Relaxed structures: LiBaAs

In LiBaAs, every Ba atom was replaced by Be or Ca. Each began in the structure of LiBaAs, and the atoms and the lattice relaxed within its symmetry.

LiBaAs (P-6m2), relaxed in WC (ABINIT):
{"group": "P-6m2", "cell": {"a": 4.494, "c": 4.533}, "sites": [["As", "1e", "2/3", "1/3", 0], ["Ba", "1d", "1/3", "2/3", 0.5], ["Li", "1a", 0, 0, 0]]}

LiBaAs (P-6m2), relaxed in r2SCAN+D3(BJ) (GPAW):
{"group": "P-6m2", "cell": {"a": 4.506, "c": 4.572}, "sites": [["As", "1e", "2/3", "1/3", 0], ["Ba", "1d", "1/3", "2/3", 0.5], ["Li", "1a", 0, 0, 0]]}

LiBeAs (P-6m2), unstable to distortion according to a learned potential, relaxed in PBEsol (Quantum ESPRESSO):
{"group": "P-6m2", "cell": {"a": 3.991, "c": 3.018}, "sites": [["As", "1e", "2/3", "1/3", 0], ["Be", "1d", "1/3", "2/3", 0.5], ["Li", "1a", 0, 0, 0]]}

LiBeAs (P-6m2), unstable to distortion according to a learned potential, relaxed in r2SCAN+D3(BJ) (GPAW):
{"group": "P-6m2", "cell": {"a": 3.948, "c": 3.098}, "sites": [["As", "1e", "2/3", "1/3", 0], ["Be", "1d", "1/3", "2/3", 0.5], ["Li", "1a", 0, 0, 0]]}

LiCaAs (P-6m2), relaxed in r2SCAN (VASP):
{"group": "P-6m2", "cell": {"a": 4.264, "c": 4.095}, "sites": [["As", "1e", "2/3", "1/3", 0], ["Ca", "1d", "1/3", "2/3", 0.5], ["Li", "1a", 0, 0, 0]]}

LiCaAs (P-6m2), relaxed in WC (ABINIT):
{"group": "P-6m2", "cell": {"a": 4.24, "c": 4.045}, "sites": [["As", "1e", "2/3", "1/3", 0], ["Ca", "1d", "1/3", "2/3", 0.5], ["Li", "1a", 0, 0, 0]]}

LiCaAs (P-6m2), relaxed in r2SCAN+D3(BJ) (GPAW):
{"group": "P-6m2", "cell": {"a": 4.238, "c": 4.055}, "sites": [["As", "1e", "2/3", "1/3", 0], ["Ca", "1d", "1/3", "2/3", 0.5], ["Li", "1a", 0, 0, 0]]}
